Relaxed structures: CsKPdC2

In CsKPdC2, every C atom was replaced by Si or Ge. Each began in the structure of CsKPdC2, and the atoms and the lattice relaxed within its symmetry.

CsKPdC2 (P3m1), relaxed in PBEsol (our DFT code):
{"group": "P3m1", "cell": {"a": 5.372, "c": 5.24}, "sites": [["C", "1c", "2/3", "1/3", 0.6497], ["C", "1c", "2/3", "1/3", 0.892], ["Cs", "1a", 0, 0, 0.0088], ["K", "1b", "1/3", "2/3", 0.557], ["Pd", "1c", "2/3", "1/3", 0.2736]]}

CsKPdC2 (P3m1), relaxed in LDA (VASP):
{"group": "P3m1", "cell": {"a": 5.258, "c": 5.205}, "sites": [["C", "1c", "2/3", "1/3", 0.6482], ["C", "1c", "2/3", "1/3", 0.891], ["Cs", "1a", 0, 0, 0.0103], ["K", "1b", "1/3", "2/3", 0.559], ["Pd", "1c", "2/3", "1/3", 0.2726]]}

CsKPdC2 (P3m1), relaxed in MS2 (GPAW):
{"group": "P3m1", "cell": {"a": 5.433, "c": 5.28}, "sites": [["C", "1c", "2/3", "1/3", 0.6562], ["C", "1c", "2/3", "1/3", 0.8952], ["Cs", "1a", 0, 0, 0.9966], ["K", "1b", "1/3", "2/3", 0.5545], ["Pd", "1c", "2/3", "1/3", 0.2786]]}

CsKPdC2 (P3m1), relaxed in rev-vdW-DF2 (CP2K):
{"group": "P3m1", "cell": {"a": 5.463, "c": 5.294}, "sites": [["C", "1c", "2/3", "1/3", 0.661], ["C", "1c", "2/3", "1/3", 0.9016], ["Cs", "1a", 0, 0, 0.9891], ["K", "1b", "1/3", "2/3", 0.5456], ["Pd", "1c", "2/3", "1/3", 0.2838]]}

CsKPdSi2 (P-6m2), relaxed in rev-vdW-DF2 (CP2K):
{"group": "P-6m2", "cell": {"a": 5.922, "c": 6.739}, "sites": [["Cs", "1e", "2/3", "1/3", 0], ["K", "1b", 0, 0, 0.5], ["Pd", "1c", "1/3", "2/3", 0], ["Si", "2h", "1/3", "2/3", 0.3423]]}

CsKPdGe2 (P-6m2), relaxed in PBEsol (our DFT code):
{"group": "P-6m2", "cell": {"a": 5.876, "c": 6.88}, "sites": [["Cs", "1e", "2/3", "1/3", 0], ["Ge", "2h", "1/3", "2/3", 0.3397], ["K", "1b", 0, 0, 0.5], ["Pd", "1c", "1/3", "2/3", 0]]}

CsKPdGe2 (P-6m2), relaxed in r2SCAN (our DFT code):
{"group": "P-6m2", "cell": {"a": 5.962, "c": 6.9}, "sites": [["Cs", "1e", "2/3", "1/3", 0], ["Ge", "2h", "1/3", "2/3", 0.3409], ["K", "1b", 0, 0, 0.5], ["Pd", "1c", "1/3", "2/3", 0]]}

CsKPdGe2 (P-6m2), relaxed in LDA (VASP):
{"group": "P-6m2", "cell": {"a": 5.732, "c": 6.841}, "sites": [["Cs", "1e", "2/3", "1/3", 0], ["Ge", "2h", "1/3", "2/3", 0.3393], ["K", "1b", 0, 0, 0.5], ["Pd", "1c", "1/3", "2/3", 0]]}

CsKPdGe2 (P-6m2), relaxed in MS2 (GPAW):
{"group": "P-6m2", "cell": {"a": 5.968, "c": 6.885}, "sites": [["Cs", "1e", "2/3", "1/3", 0], ["Ge", "2h", "1/3", "2/3", 0.3395], ["K", "1b", 0, 0, 0.5], ["Pd", "1c", "1/3", "2/3", 0]]}

CsKPdGe2 (P-6m2), relaxed in TM (VASP):
{"group": "P-6m2", "cell": {"a": 5.846, "c": 6.899}, "sites": [["Cs", "1e", "2/3", "1/3", 0], ["Ge", "2h", "1/3", "2/3", 0.3388], ["K", "1b", 0, 0, 0.5], ["Pd", "1c", "1/3", "2/3", 0]]}

CsKPdGe2 (P-6m2), relaxed in rev-vdW-DF2 (CP2K):
{"group": "P-6m2", "cell": {"a": 5.997, "c": 7.004}, "sites": [["Cs", "1e", "2/3", "1/3", 0], ["Ge", "2h", "1/3", "2/3", 0.3405], ["K", "1b", 0, 0, 0.5], ["Pd", "1c", "1/3", "2/3", 0]]}
